V4Co3Ni5Sn4 (P-43m)

This crystal was built from VCo2Sn (Fm-3m) by replacing 62.5% of the Co by Ni in an ordered pattern.

Structure relaxed by PBE in the program Quantum ESPRESSO. Also run on that structure: SCAN (VASP). Relaxed separately: the machine-learned potential MACE-MPA-0.

Computing times, on virtual CPUs of a shared server
Method | k-points | One run
PBE (Quantum ESPRESSO) | 5×5×5 | 7.4 min on 16 CPUs
SCAN (VASP) | 5×5×5 | not given
MACE-MPA-0 | n/a | under 1 s on 1 CPU
One run is the wall time to compute the 16-atom cell from scratch, at fixed geometry with those k-points, plus any analysis of its bands, orbitals and charges, which differs between methods.

A machine-learned potential finds that this structure, once disturbed, distorts and gains at least 13 meV per atom. The density of states is a broadened average over interpolated bands, and can be 20% or more from the value at the Fermi level itself. The spins were started parallel, and another order may lie lower.

{"space_group": "P-43m (No. 215)", "abc_angstrom": [6.021, 6.021, 6.021], "angles": [90, 90, 90], "sites": [["V", "4e", 0.2555, 0.2555, 0.7445], ["Ni", "3d", 0, 0, 0.5], ["Ni", "1b", 0.5, 0.5, 0.5], ["Co", "3c", 0, 0.5, 0.5], ["Ni", "1a", 0, 0, 0], ["Sn", "4e", 0.2479, 0.2479, 0.2479]]}

At 0 K, MACE-MPA-0 finds it unstable, with imaginary vibration at the zone centre (down to 49i cm⁻¹).

Formation energy (eV/atom): PBE gives −0.056, MACE-MPA-0 gives −0.085
Spin moment per atom (μB): PBE gives 0.02, SCAN gives 0.82
Volume per atom (Å³): PBE gives 13.64, MACE-MPA-0 gives 13.75
Density of states within 0.4 eV of E_F (states/eV per atom): PBE gives 1.41, SCAN gives 0.81

It has no band gap in PBE, and the states at the Fermi level are mainly V d, Co d and Ni d. PBE in the program GPAW has no result, as it didn't converge within the allowed steps.